Relaxed structures: NbWMo2S8

Sheets with different numbers of layers were taken from layered NbWMo2S8, stacked as in the bulk. Each sheet stands free in vacuum, and its atoms and in-plane lattice relaxed.

A sheet of NbWMo2S8 (Pm), 1 layer, relaxed in PBE+D3(BJ):
12
Lattice="11.1087 0.0003 0 -0.0001 3.2092 0 0 0 16.1468" pbc="T T F"
S 3.649 0 6.524
S 9.276 0 6.516
S 0.892 1.605 6.518
S 6.543 1.605 6.501
Nb 5.592 0 8.073
Mo 11.095 0 8.073
W 2.723 1.605 8.073
Mo 8.374 1.605 8.073
S 3.649 0 9.622
S 9.276 0 9.63
S 0.892 1.605 9.628
S 6.543 1.605 9.645

A sheet of NbWMo2S8 (Pm), 2 layers, relaxed in PBE+D3(BJ):
24
Lattice="11.0942 0.0004 0 -0.0001 3.2029 0 0 0 22.0335" pbc="T T F"
S 0.889 1.6 6.516
S 6.541 1.6 6.478
S 3.643 3.201 6.503
S 9.266 3.202 6.516
W 2.725 1.6 8.066
Mo 8.361 1.6 8.073
Nb 5.581 3.202 8.056
Mo 11.083 3.202 8.078
S 0.902 1.6 9.625
S 6.521 1.6 9.627
S 3.655 3.201 9.604
S 9.26 3.202 9.623
S 5.564 0 12.414
S 11.054 0 12.426
S 2.831 1.602 12.402
S 8.295 1.602 12.413
Nb 1.888 0 13.97
Mo 7.386 0 13.959
Mo 4.665 1.602 13.963
W 10.12 1.602 13.962
S 5.568 0 15.523
S 11.043 0 15.523
S 8.29 1.602 15.521
S 2.841 1.602 15.554
